Relaxed structures: SnGeSi4N8

In SnGeSi4N8, every Sn atom was replaced by Hf or Pb. Each began in the structure of SnGeSi4N8, and the atoms and the lattice relaxed within its symmetry.

HfGeSi4N8 (Pm), unstable to distortion according to a learned potential, relaxed in r2SCAN (VASP):
{"group": "Pm", "cell": {"a": 7.886, "b": 3.01, "c": 7.932, "beta": 119.42}, "sites": [["Ge", "1a", 0.7786, 0, 0.6025], ["Hf", "1a", 0.4007, 0, 0.1722], ["N", "1a", 0.0416, 0, 0.688], ["N", "1a", 0.2873, 0, 0.3526], ["N", "1a", 0.6641, 0, 0.9724], ["N", "1a", 0.6905, 0, 0.3409], ["N", "1b", 0.3064, 0.5, 0.9955], ["N", "1b", 0.3385, 0.5, 0.67], ["N", "1b", 0.7054, 0.5, 0.6864], ["N", "1b", 0.9679, 0.5, 0.2917], ["Si", "1a", 0.8312, 0, 0.2295], ["Si", "1b", 0.1727, 0.5, 0.752], ["Si", "1b", 0.2242, 0.5, 0.4171], ["Si", "1b", 0.5912, 0.5, 0.8293]]}

PbGeSi4N8 (Pm), relaxed in r2SCAN (VASP):
{"group": "Pm", "cell": {"a": 7.794, "b": 3.025, "c": 7.979, "beta": 119.12}, "sites": [["Ge", "1a", 0.1764, 0, 0.4033], ["N", "1a", 0.3566, 0, 0.6618], ["N", "1a", 0.3719, 0, 0.3366], ["N", "1a", 0.6976, 0, 0.0233], ["N", "1a", 0.9339, 0, 0.6186], ["N", "1b", 0.0221, 0.5, 0.3125], ["N", "1b", 0.2498, 0.5, 0.0215], ["N", "1b", 0.6628, 0.5, 0.3165], ["N", "1b", 0.6873, 0.5, 0.7061], ["Pb", "1a", 0.2333, 0, 0.8413], ["Si", "1a", 0.6122, 0, 0.7683], ["Si", "1b", 0.4195, 0.5, 0.2565], ["Si", "1b", 0.7662, 0.5, 0.1653], ["Si", "1b", 0.8104, 0.5, 0.5684]]}

PbGeSi4N8 (Pm), relaxed in PBEsol (VASP):
{"group": "Pm", "cell": {"a": 7.787, "b": 3.028, "c": 7.974, "beta": 119.03}, "sites": [["Ge", "1a", 0.1739, 0, 0.4044], ["N", "1a", 0.3555, 0, 0.6623], ["N", "1a", 0.373, 0, 0.3407], ["N", "1a", 0.6961, 0, 0.0209], ["N", "1a", 0.938, 0, 0.6172], ["N", "1b", 0.0211, 0.5, 0.3103], ["N", "1b", 0.2458, 0.5, 0.0236], ["N", "1b", 0.6628, 0.5, 0.3158], ["N", "1b", 0.6887, 0.5, 0.7047], ["Pb", "1a", 0.2359, 0, 0.8453], ["Si", "1a", 0.6114, 0, 0.7653], ["Si", "1b", 0.4197, 0.5, 0.2592], ["Si", "1b", 0.7649, 0.5, 0.1627], ["Si", "1b", 0.8132, 0.5, 0.5675]]}
